Computed properties of Zr3Ti3In2C2 (P4mm)

This crystal was built from Zr3Ti3In2C2 (P-4m2; itself made from Ti3AlN by substitution) by rearranging the Ti and Zr atoms into a pattern of space group P4mm.

Structure relaxed by PBE in the program ABINIT. Also run on that structure: LAK (VASP). Relaxed separately: the machine-learned potential SevenNet-l3i5.

Computing times, on virtual CPUs of a shared server
Method | k-points | One run
PBE (ABINIT) | 7×7×4 | 3.4 min on 16 CPUs
LAK (VASP) | 7×7×4 | not given
SevenNet-l3i5 | n/a | under 1 s on 1 CPU
One run is the wall time to compute the 10-atom cell from scratch, at fixed geometry with those k-points, plus any analysis of its bands, orbitals and charges, which differs between methods.

The density of states is a broadened average over interpolated bands, and can be 20% or more from the value at the Fermi level itself. The formation energy's elemental references include diamond-cubic C.

Formation energy (eV/atom): PBE gives −0.539, SevenNet-l3i5 gives −0.566
Volume per atom (Å³): PBE gives 17.35, SevenNet-l3i5 gives 17.29
Bulk modulus (GPa): SevenNet-l3i5 gives 139
Density of states at E_F (states/eV per atom): PBE gives 0.66, LAK gives 0.58

It has no band gap in PBE, and the states at the Fermi level are mainly Ti d and Zr d.

At 0 K, SevenNet-l3i5 finds a vibration that is very soft or unstable. In PBE another ordering, of space group Pmmm, lies 33 meV/atom lower.

The crystal is tetragonal, P4mm (No. 99), with a = 4.437 Å, c = 8.811 Å. Its sites are C 1b (1/2, 1/2, 0.268), 1b (1/2, 1/2, 0.750); Ti 2c (0, 1/2, 0.269), 1b (1/2, 1/2, 0.505); Zr 2c (0, 1/2, 0.749), 1b (1/2, 1/2, 0.014); In 1a (0, 0, 0.020), 1a (0, 0, 0.498).